Relaxed structures: Li2O

Films of Li2O were cut with (110), (111) or (311) faces. Each has the bulk's composition, and bare surfaces. The in-plane lattice was held at the bulk's, and all atoms relaxed.

The (110) surface of Li2O (Fm-3m), 13.1 Å film, relaxed in PBE (VASP):
24
Lattice="4.6265 0 0 0 3.2715 0 0 0 24.4501" pbc="T T F"
Li 1.267 0 6.526
Li 3.36 0 6.526
O 2.313 1.636 6.593
O 0 0 8.075
Li 1.153 1.636 8.131
Li 3.474 1.636 8.131
Li 1.162 0 9.764
Li 3.465 0 9.764
O 2.313 1.636 9.784
O 0 0 11.396
Li 1.157 1.636 11.407
Li 3.469 1.636 11.407
Li 1.156 0 13.043
Li 3.47 0 13.043
O 2.313 1.636 13.054
O 0 0 14.667
Li 1.152 1.636 14.687
Li 3.475 1.636 14.687
Li 1.161 0 16.319
Li 3.466 0 16.319
O 2.313 1.636 16.375
O 0 0 17.857
Li 1.047 1.636 17.924
Li 3.58 1.636 17.924

The (111) surface of Li2O (Fm-3m), 13.4 Å film, relaxed in PBE (VASP):
15
Lattice="3.2715 0 0 -1.6357 2.8332 0 0 0 25.0201" pbc="T T F"
Li 0 0 6.529
O 1.636 0.944 7.151
Li 0 1.889 7.827
Li 1.636 0.944 9.168
O 0 1.889 9.836
Li 0 0 10.504
Li 0 1.889 11.842
O 0 0 12.51
Li 1.636 0.944 13.178
Li 0 0 14.517
O 1.636 0.944 15.184
Li 0 1.889 15.852
Li 1.636 0.944 17.193
O 0 1.889 17.869
Li 0 0 18.491

The (311) surface of Li2O (Fm-3m), 12.6 Å film, relaxed in PBE (VASP):
27
Lattice="3.2715 0 0 -1.6357 5.4251 0 0 0 24.8571" pbc="T T F"
Li 0 4.639 6.631
O 0 2.958 7.016
Li 0 1.182 7.347
Li 1.636 2.64 7.644
O 1.636 0.435 8.098
Li 0 3.833 8.71
Li 1.636 5.357 9.261
O 1.636 3.454 9.695
Li 1.636 1.52 9.867
Li 0 2.926 10.756
O 0 0.975 10.986
Li 1.636 4.432 11.386
Li 1.636 0.514 12.005
O 0 3.946 12.429
Li 0 1.952 12.852
Li 1.636 3.459 13.471
O 1.636 1.491 13.871
Li 0 4.965 14.101
Li 0 0.946 14.99
O 1.636 4.437 15.162
Li 1.636 2.534 15.596
Li 0 4.058 16.147
O 0 2.031 16.759
Li 1.636 5.251 17.213
Li 1.636 1.284 17.51
O 0 4.933 17.841
Li 0 3.252 18.226
